Relaxed structures: In3Al2As5

Hydrostatic pressure was applied to In3Al2As5. The atoms and the lattice relaxed at each pressure.

In3Al2As5 (R3m), relaxed in HSE06 (our DFT code):
{"group": "R3m", "cell": {"a": 4.196, "c": 51.516}, "sites": [["Al", "3a", 0, 0, 0.0478], ["Al", "3a", 0, 0, 0.6521], ["As", "3a", 0, 0, 0.2017], ["As", "3a", 0, 0, 0.3955], ["As", "3a", 0, 0, 0.6045], ["As", "3a", 0, 0, 0.7988], ["As", "3a", 0, 0, 0.9999], ["In", "3a", 0, 0, 0.2528], ["In", "3a", 0, 0, 0.4469], ["In", "3a", 0, 0, 0.8499]]}

In3Al2As5 (R3m), relaxed in SCAN+rVV10 (VASP):
{"group": "R3m", "cell": {"a": 4.178, "c": 51.243}, "sites": [["Al", "3a", 0, 0, 0.3479], ["Al", "3a", 0, 0, 0.9521], ["As", "3a", 0, 0, 0.0001], ["As", "3a", 0, 0, 0.2011], ["As", "3a", 0, 0, 0.3956], ["As", "3a", 0, 0, 0.6045], ["As", "3a", 0, 0, 0.7984], ["In", "3a", 0, 0, 0.15], ["In", "3a", 0, 0, 0.553], ["In", "3a", 0, 0, 0.7474]]}

In3Al2As5 (R3m), relaxed in LDA (CP2K):
{"group": "R3m", "cell": {"a": 4.157, "c": 50.994}, "sites": [["Al", "3a", 0, 0, 0.3478], ["Al", "3a", 0, 0, 0.9521], ["As", "3a", 0, 0, 0.0001], ["As", "3a", 0, 0, 0.2012], ["As", "3a", 0, 0, 0.3954], ["As", "3a", 0, 0, 0.6046], ["As", "3a", 0, 0, 0.7983], ["In", "3a", 0, 0, 0.1501], ["In", "3a", 0, 0, 0.5531], ["In", "3a", 0, 0, 0.7473]]}

In3Al2As5 (R3m), at 1 GPa, relaxed in HSE06 (our DFT code):
{"group": "R3m", "cell": {"a": 4.175, "c": 51.267}, "sites": [["Al", "3a", 0, 0, 0.3478], ["Al", "3a", 0, 0, 0.9522], ["As", "3a", 0, 0, 0.0001], ["As", "3a", 0, 0, 0.2012], ["As", "3a", 0, 0, 0.3954], ["As", "3a", 0, 0, 0.6045], ["As", "3a", 0, 0, 0.7983], ["In", "3a", 0, 0, 0.1501], ["In", "3a", 0, 0, 0.5531], ["In", "3a", 0, 0, 0.7472]]}

In3Al2As5 (R3m), at 1 GPa, relaxed in PBEsol (our DFT code):
{"group": "R3m", "cell": {"a": 4.164, "c": 51.079}, "sites": [["Al", "3a", 0, 0, 0.3477], ["Al", "3a", 0, 0, 0.9521], ["As", "3a", 0, 0, 0.0001], ["As", "3a", 0, 0, 0.2012], ["As", "3a", 0, 0, 0.3954], ["As", "3a", 0, 0, 0.6046], ["As", "3a", 0, 0, 0.7983], ["In", "3a", 0, 0, 0.1502], ["In", "3a", 0, 0, 0.5532], ["In", "3a", 0, 0, 0.7473]]}

In3Al2As5 (R3m), at 1 GPa, relaxed in r2SCAN (our DFT code):
{"group": "R3m", "cell": {"a": 4.173, "c": 51.269}, "sites": [["Al", "3a", 0, 0, 0.0478], ["Al", "3a", 0, 0, 0.6522], ["As", "3a", 0, 0, 0.2018], ["As", "3a", 0, 0, 0.3954], ["As", "3a", 0, 0, 0.6047], ["As", "3a", 0, 0, 0.7988], ["As", "3a", 0, 0, 0.9999], ["In", "3a", 0, 0, 0.2528], ["In", "3a", 0, 0, 0.4468], ["In", "3a", 0, 0, 0.8498]]}

In3Al2As5 (R3m), at 1 GPa, relaxed in SCAN+rVV10 (VASP):
{"group": "R3m", "cell": {"a": 4.156, "c": 51.02}, "sites": [["Al", "3a", 0, 0, 0.048], ["Al", "3a", 0, 0, 0.6522], ["As", "3a", 0, 0, 0.2017], ["As", "3a", 0, 0, 0.3955], ["As", "3a", 0, 0, 0.6045], ["As", "3a", 0, 0, 0.7989], ["As", "3a", 0, 0, 0.9999], ["In", "3a", 0, 0, 0.2526], ["In", "3a", 0, 0, 0.4469], ["In", "3a", 0, 0, 0.8499]]}

In3Al2As5 (R3m), at 1 GPa, relaxed in LDA (CP2K):
{"group": "R3m", "cell": {"a": 4.136, "c": 50.75}, "sites": [["Al", "3a", 0, 0, 0.0479], ["Al", "3a", 0, 0, 0.6523], ["As", "3a", 0, 0, 0.2017], ["As", "3a", 0, 0, 0.3954], ["As", "3a", 0, 0, 0.6046], ["As", "3a", 0, 0, 0.7988], ["As", "3a", 0, 0, 0.9999], ["In", "3a", 0, 0, 0.2527], ["In", "3a", 0, 0, 0.4468], ["In", "3a", 0, 0, 0.8498]]}

In3Al2As5 (R3m), at 2 GPa, relaxed in HSE06 (our DFT code):
{"group": "R3m", "cell": {"a": 4.155, "c": 51.034}, "sites": [["Al", "3a", 0, 0, 0.3478], ["Al", "3a", 0, 0, 0.9521], ["As", "3a", 0, 0, 0.0001], ["As", "3a", 0, 0, 0.2012], ["As", "3a", 0, 0, 0.3954], ["As", "3a", 0, 0, 0.6046], ["As", "3a", 0, 0, 0.7983], ["In", "3a", 0, 0, 0.1502], ["In", "3a", 0, 0, 0.5532], ["In", "3a", 0, 0, 0.7472]]}

In3Al2As5 (R3m), at 2 GPa, relaxed in PBEsol (our DFT code):
{"group": "R3m", "cell": {"a": 4.143, "c": 50.838}, "sites": [["Al", "3a", 0, 0, 0.0479], ["Al", "3a", 0, 0, 0.6523], ["As", "3a", 0, 0, 0.2017], ["As", "3a", 0, 0, 0.3954], ["As", "3a", 0, 0, 0.6046], ["As", "3a", 0, 0, 0.7988], ["As", "3a", 0, 0, 0.9999], ["In", "3a", 0, 0, 0.2527], ["In", "3a", 0, 0, 0.4468], ["In", "3a", 0, 0, 0.8498]]}

In3Al2As5 (R3m), at 2 GPa, relaxed in r2SCAN (our DFT code):
{"group": "R3m", "cell": {"a": 4.153, "c": 51.037}, "sites": [["Al", "3a", 0, 0, 0.3477], ["Al", "3a", 0, 0, 0.9522], ["As", "3a", 0, 0, 0.0001], ["As", "3a", 0, 0, 0.2012], ["As", "3a", 0, 0, 0.3953], ["As", "3a", 0, 0, 0.6047], ["As", "3a", 0, 0, 0.7982], ["In", "3a", 0, 0, 0.1502], ["In", "3a", 0, 0, 0.5533], ["In", "3a", 0, 0, 0.7472]]}

In3Al2As5 (R3m), at 2 GPa, relaxed in SCAN+rVV10 (VASP):
{"group": "R3m", "cell": {"a": 4.136, "c": 50.807}, "sites": [["Al", "3a", 0, 0, 0.048], ["Al", "3a", 0, 0, 0.6523], ["As", "3a", 0, 0, 0.2017], ["As", "3a", 0, 0, 0.3954], ["As", "3a", 0, 0, 0.6046], ["As", "3a", 0, 0, 0.7988], ["As", "3a", 0, 0, 0], ["In", "3a", 0, 0, 0.2526], ["In", "3a", 0, 0, 0.4468], ["In", "3a", 0, 0, 0.8498]]}

In3Al2As5 (R3m), at 2 GPa, relaxed in LDA (CP2K):
{"group": "R3m", "cell": {"a": 4.117, "c": 50.522}, "sites": [["Al", "3a", 0, 0, 0.3477], ["Al", "3a", 0, 0, 0.9521], ["As", "3a", 0, 0, 0.0001], ["As", "3a", 0, 0, 0.2012], ["As", "3a", 0, 0, 0.3953], ["As", "3a", 0, 0, 0.6047], ["As", "3a", 0, 0, 0.7983], ["In", "3a", 0, 0, 0.1502], ["In", "3a", 0, 0, 0.5533], ["In", "3a", 0, 0, 0.7473]]}

In3Al2As5 (R3m), at 3 GPa, relaxed in HSE06 (our DFT code):
{"group": "R3m", "cell": {"a": 4.136, "c": 50.816}, "sites": [["Al", "3a", 0, 0, 0.0479], ["Al", "3a", 0, 0, 0.6523], ["As", "3a", 0, 0, 0.2018], ["As", "3a", 0, 0, 0.3954], ["As", "3a", 0, 0, 0.6047], ["As", "3a", 0, 0, 0.7988], ["As", "3a", 0, 0, 0.9999], ["In", "3a", 0, 0, 0.2528], ["In", "3a", 0, 0, 0.4467], ["In", "3a", 0, 0, 0.8498]]}

In3Al2As5 (R3m), at 3 GPa, relaxed in PBEsol (our DFT code):
{"group": "R3m", "cell": {"a": 4.123, "c": 50.612}, "sites": [["Al", "3a", 0, 0, 0.3476], ["Al", "3a", 0, 0, 0.952], ["As", "3a", 0, 0, 0.0001], ["As", "3a", 0, 0, 0.2012], ["As", "3a", 0, 0, 0.3953], ["As", "3a", 0, 0, 0.6047], ["As", "3a", 0, 0, 0.7983], ["In", "3a", 0, 0, 0.1502], ["In", "3a", 0, 0, 0.5533], ["In", "3a", 0, 0, 0.7473]]}

In3Al2As5 (R3m), at 3 GPa, relaxed in r2SCAN (our DFT code):
{"group": "R3m", "cell": {"a": 4.134, "c": 50.821}, "sites": [["Al", "3a", 0, 0, 0.0479], ["Al", "3a", 0, 0, 0.6523], ["As", "3a", 0, 0, 0.2018], ["As", "3a", 0, 0, 0.3953], ["As", "3a", 0, 0, 0.6048], ["As", "3a", 0, 0, 0.7988], ["As", "3a", 0, 0, 0.9999], ["In", "3a", 0, 0, 0.2528], ["In", "3a", 0, 0, 0.4467], ["In", "3a", 0, 0, 0.8498]]}

In3Al2As5 (R3m), at 3 GPa, relaxed in SCAN+rVV10 (VASP):
{"group": "R3m", "cell": {"a": 4.117, "c": 50.594}, "sites": [["Al", "3a", 0, 0, 0.048], ["Al", "3a", 0, 0, 0.6524], ["As", "3a", 0, 0, 0], ["As", "3a", 0, 0, 0.2017], ["As", "3a", 0, 0, 0.3954], ["As", "3a", 0, 0, 0.6047], ["As", "3a", 0, 0, 0.7987], ["In", "3a", 0, 0, 0.2526], ["In", "3a", 0, 0, 0.4467], ["In", "3a", 0, 0, 0.8497]]}

In3Al2As5 (R3m), at 3 GPa, relaxed in LDA (CP2K):
{"group": "R3m", "cell": {"a": 4.098, "c": 50.309}, "sites": [["Al", "3a", 0, 0, 0.048], ["Al", "3a", 0, 0, 0.6524], ["As", "3a", 0, 0, 0.2018], ["As", "3a", 0, 0, 0.3952], ["As", "3a", 0, 0, 0.6048], ["As", "3a", 0, 0, 0.7987], ["As", "3a", 0, 0, 0.9999], ["In", "3a", 0, 0, 0.2527], ["In", "3a", 0, 0, 0.4467], ["In", "3a", 0, 0, 0.8498]]}

In3Al2As5 (R3m), at 4 GPa, relaxed in HSE06 (our DFT code):
{"group": "R3m", "cell": {"a": 4.118, "c": 50.611}, "sites": [["Al", "3a", 0, 0, 0.3476], ["Al", "3a", 0, 0, 0.9521], ["As", "3a", 0, 0, 0.0001], ["As", "3a", 0, 0, 0.2012], ["As", "3a", 0, 0, 0.3952], ["As", "3a", 0, 0, 0.6047], ["As", "3a", 0, 0, 0.7982], ["In", "3a", 0, 0, 0.1502], ["In", "3a", 0, 0, 0.5533], ["In", "3a", 0, 0, 0.7472]]}

In3Al2As5 (R3m), at 4 GPa, relaxed in PBEsol (our DFT code):
{"group": "R3m", "cell": {"a": 4.105, "c": 50.401}, "sites": [["Al", "3a", 0, 0, 0.048], ["Al", "3a", 0, 0, 0.6525], ["As", "3a", 0, 0, 0.2018], ["As", "3a", 0, 0, 0.3953], ["As", "3a", 0, 0, 0.6048], ["As", "3a", 0, 0, 0.7988], ["As", "3a", 0, 0, 0.9999], ["In", "3a", 0, 0, 0.2527], ["In", "3a", 0, 0, 0.4466], ["In", "3a", 0, 0, 0.8498]]}

In3Al2As5 (R3m), at 4 GPa, relaxed in r2SCAN (our DFT code):
{"group": "R3m", "cell": {"a": 4.116, "c": 50.618}, "sites": [["Al", "3a", 0, 0, 0.0479], ["Al", "3a", 0, 0, 0.6524], ["As", "3a", 0, 0, 0.2018], ["As", "3a", 0, 0, 0.3953], ["As", "3a", 0, 0, 0.6048], ["As", "3a", 0, 0, 0.7988], ["As", "3a", 0, 0, 0.9999], ["In", "3a", 0, 0, 0.2528], ["In", "3a", 0, 0, 0.4466], ["In", "3a", 0, 0, 0.8498]]}

In3Al2As5 (R3m), at 4 GPa, relaxed in SCAN+rVV10 (VASP):
{"group": "R3m", "cell": {"a": 4.1, "c": 50.41}, "sites": [["Al", "3a", 0, 0, 0.0481], ["Al", "3a", 0, 0, 0.6525], ["As", "3a", 0, 0, 0.0001], ["As", "3a", 0, 0, 0.2017], ["As", "3a", 0, 0, 0.3954], ["As", "3a", 0, 0, 0.6048], ["As", "3a", 0, 0, 0.7987], ["In", "3a", 0, 0, 0.2526], ["In", "3a", 0, 0, 0.4467], ["In", "3a", 0, 0, 0.8496]]}

In3Al2As5 (R3m), at 4 GPa, relaxed in LDA (CP2K):
{"group": "R3m", "cell": {"a": 4.081, "c": 50.109}, "sites": [["Al", "3a", 0, 0, 0.3475], ["Al", "3a", 0, 0, 0.952], ["As", "3a", 0, 0, 0.0001], ["As", "3a", 0, 0, 0.2013], ["As", "3a", 0, 0, 0.3952], ["As", "3a", 0, 0, 0.6048], ["As", "3a", 0, 0, 0.7982], ["In", "3a", 0, 0, 0.1502], ["In", "3a", 0, 0, 0.5534], ["In", "3a", 0, 0, 0.7472]]}
